Relaxed structures: YNbO4

In YNbO4, one Y atom in 4 was replaced by Sr, La or Hf. All runs used one cell of 24 atoms, in which the atoms and the lattice relaxed.

YNbO4 (P21), relaxed in PBE (CP2K):
{"group": "P2_1", "cell": {"a": 5.266, "b": 5.239, "c": 5.427, "beta": 98.01}, "sites": [["Nb", "2a", 0.2849, 0.0636, 0.9645], ["O", "2a", 0.0399, 0.2836, 0.0811], ["O", "2a", 0.1212, 0.1297, 0.6199], ["O", "2a", 0.4405, 0.7801, 0.2051], ["O", "2a", 0.4686, 0.7599, 0.7602], ["Y", "2a", 0.2706, 0.4832, 0.4625]]}

Sr substituting for Y in YNbO4 (P21), 1 in 4, spin-polarized, relaxed in PBEsol (Quantum ESPRESSO):
24
Lattice="4.4129 -0.0105 5.4679 -5.1682 5.1584 -0.1421 -5.2051 -5.195 -0.0916" pbc="T T T"
Nb -6.65 2.863 0.01
Nb -6.725 -2.35 0.112
O -5.092 -3.672 0.235
O -5.043 1.537 0.216
O -2.95 -1.104 0.998
O -7.762 1.271 1
O -3.185 4.023 1.002
O -2.666 1.333 1.194
O -6.4 -2.032 1.979
O -0.987 -2.003 2.068
Y -4.147 2.503 2.406
Sr -4.21 -2.575 2.465
Y -7.037 -0.054 2.712
Y -1.806 -0.047 2.761
O -4.955 0.507 3.131
O 0.184 0.469 3.31
O 1.882 -1.257 4.136
O -2.909 1.458 4.139
O -3.122 -1.176 4.159
O -2.933 -3.765 4.261
O -0.879 4.09 4.91
Nb -4.427 0.269 5.057
O -0.808 -1.146 5.153
Nb 0.73 0.256 5.163

La substituting for Y in YNbO4 (P21), 1 in 4, relaxed in PBEsol (Quantum ESPRESSO):
24
Lattice="4.4356 -0.0107 5.4259 -5.1888 5.1788 -0.1461 -5.209 -5.1986 -0.1092" pbc="T T T"
Nb -6.649 2.891 0.011
Nb -6.742 -2.319 0.069
O -5.081 -3.669 0.226
O -5.036 1.57 0.185
O -8.348 -1.145 0.884
O -2.944 -1.103 1.019
O -7.81 1.311 1.017
O -2.667 1.32 1.159
O -6.404 -2.096 1.987
O -0.953 -1.994 2.058
La -4.226 -2.569 2.408
Y -4.134 2.501 2.363
Y -7.052 -0.073 2.673
Y -1.779 -0.04 2.766
O -4.966 0.513 3.062
O 0.238 0.504 3.247
O -3.195 -1.198 4.05
O 1.871 -1.266 4.118
O -2.911 1.456 4.11
O -2.907 -3.741 4.174
O -0.878 4.106 4.842
Nb -4.44 0.291 4.99
O -0.867 -1.079 5.132
Nb 0.726 0.246 5.134

Hf substituting for Y in YNbO4 (P21), 1 in 4, spin-polarized, relaxed in PBEsol (Quantum ESPRESSO):
24
Lattice="4.3009 0.0069 5.2264 -5.1458 5.2025 -0.0319 -5.1219 -5.1788 -0.0648" pbc="T T T"
Nb -6.573 -2.318 0.121
Nb -6.6 2.866 0.186
O -4.916 -3.467 0.294
O -4.964 1.694 0.263
O -8.061 -1.134 0.999
O -3.164 -1.189 1.113
O -2.595 1.322 1.173
O -7.813 1.37 1.217
O -5.956 -2.004 2.059
O -0.998 -2.017 2.097
Hf -4.079 -2.726 2.332
Y -4.106 2.525 2.363
Y -6.954 -0.093 2.725
Y -1.894 -0.097 2.759
O -4.97 0.626 3.064
O 0.15 0.677 3.054
O -3.445 -1.344 3.842
O -2.916 -3.697 3.985
O 1.776 -1.248 3.995
O -2.92 1.456 4.098
O -1.05 -0.88 4.819
Nb -4.531 0.286 4.924
O -1.027 4.321 4.944
Nb 0.612 0.286 4.967

Hf substituting for Y in YNbO4 (P21), 1 in 4, spin-polarized, relaxed in PBE (CP2K):
24
Lattice="4.3625 0.0081 5.3043 -5.225 5.2577 -0.0268 -5.1952 -5.2283 -0.0669" pbc="T T T"
Nb -6.666 -2.338 0.112
Nb -6.7 2.893 0.194
O -5.001 -3.525 0.326
O -5.052 1.675 0.299
O -8.162 -1.142 1.007
O -3.215 -1.203 1.131
O -2.641 1.342 1.204
O -2.73 -3.853 1.291
O -6.01 -1.998 2.07
O -0.989 -2.009 2.099
Hf -4.149 -2.743 2.368
Y -4.168 2.559 2.405
Y -7.055 -0.087 2.764
Y -1.919 -0.095 2.799
O -5.069 0.67 3.142
O 0.14 0.724 3.125
O -3.494 -1.361 3.874
O 1.812 -1.258 4.044
O -2.956 -3.734 4.05
O -2.97 1.462 4.173
O -1.058 -0.921 4.859
Nb -4.62 0.299 5.006
Nb 0.618 0.297 5.049
O -1.031 4.341 5.001
